CsRb4Fe3O6 (I-42d)

The starting structure is that of Rb5Fe3O6 (I-42d), with the Rb on one of its sites replaced by Cs.

VASP relaxed the atoms and the lattice in PBE+U, with PBE PAW potentials (O, Fe_pv, Rb_sv, Cs_sv), a 520 eV cutoff, Gaussian smearing of 0.05 eV, U = 5.3 eV on Fe d and 4×4×4 k-points along the computed cell's own vectors. r2SCAN was run once at that geometry, with no U, from the same starting spins. The spins are collinear and spin–orbit coupling is left out, so no moment has an orbital part. An atom's moment is the part within a sphere round it, so the atoms' moments needn't add up to the cell's. In a test, such moments on V to Ni lay typically 0.2 to 0.4 μB from measured ordered moments. In a test, a search of spin orders like the one below ended with antiparallel spins for three in four known antiferromagnets, and with parallel ones for seven in eight ferromagnets.

Computing times, on virtual CPUs of a shared server
Method | k-points | Work | Runs | Total CPU time
PBE+U (VASP) | 4×4×4 | 1 cell of 28 atoms, relaxed | 6 | 16 h
r2SCAN (VASP) | 4×4×4 | 1 cell of 28 atoms, fixed geometry | 1 | 4.3 h
A total includes any relaxation, mostly from another method's geometry, and further runs for band edges, spin states, other properties or references, whose cells and meshes can differ.

The PBE+U formation energy is against the pure elements, each relaxed by the same method but with no U on Fe. It includes the fitted corrections of Wang et al. (2021) that the Materials Project uses: −0.687 eV for each O and −2.256 eV for each Fe. In a test on known compounds, such values lay typically 0.05 eV per atom from measured enthalpies, and over 0.18 in one case of ten. It doesn't show whether the crystal is stable against other compounds.

Property | Method and value
Net spin moment of the 28-atom cell | PBE+U gives 6.00 μB, r2SCAN gives 6.00 μB
Formation energy | PBE+U gives −1.556 eV/atom
Volume | PBE+U gives 21.34 Å³ per atom

In PBE+U the state given has antiparallel spins that don't cancel, and a gap at the computed k-points. Its spins started with sizes of 5 μB on Fe. The crystal was first relaxed from a start with parallel spins, and two other patterns of signs were then tried at that geometry. The lower lay 125 meV per atom of Fe below the first state, so it was relaxed in its turn and is the one given. The first had parallel spins, with a net moment of 26.00 μB for this cell. An order that wasn't tried may lie lower. The relaxation kept the symmetry of the atoms and their starting spins. Any distortions of under 0.02 Å were then averaged out.

The crystal is tetragonal (I-42d). Its 28-atom cell in POSCAR format:
CsRb4Fe3O6
1.0
-4.4139 4.4139 7.6681
4.4139 -4.4139 7.6681
4.4139 4.4139 -7.6681
O Fe Rb Cs
12 6 8 2
Direct
0.0967 0.5212 0.2653
0.6533 0.4187 0.9246
0.2559 0.8313 0.7347
0.4941 0.7288 0.0754
0.1687 0.9033 0.4246
0.5813 0.5059 0.2347
0.4788 0.7441 0.5754
0.2712 0.3467 0.7653
0.875 0.1561 0.7811
0.375 0.0939 0.2189
0.9061 0.125 0.2811
0.8439 0.625 0.7189
0.875 0.3686 0.9936
0.375 0.8814 0.0064
0.1186 0.125 0.4936
0.6314 0.625 0.5064
0.5 0.5 0
0.25 0.75 0.5
0.2434 0.2434 0
0.5066 0.0066 0.5
0.7566 0.7566 0
0.9934 0.4934 0.5
0.875 0.8398 0.4648
0.375 0.4102 0.5352
0.5898 0.125 0.9648
0.1602 0.625 0.0352
0 0 0
0.75 0.25 0.5

Spin moments in μB, in the same order of atoms:
PBE+U: −0.07 −0.07 −0.07 −0.07 −0.07 −0.07 −0.07 −0.07 0.08 0.08 0.08 0.08 3.62 3.62 3.62 3.62 −4.12 −4.12 0.00 0.00 0.00 0.00 0.00 0.00 0.00 0.00 0.00 0.00
r2SCAN: −0.05 −0.05 −0.05 −0.05 −0.05 −0.05 −0.05 −0.05 0.17 0.17 0.17 0.17 3.42 3.42 3.42 3.42 −3.85 −3.85 −0.01 −0.01 −0.01 −0.01 0.00 0.00 0.00 0.00 −0.01 −0.01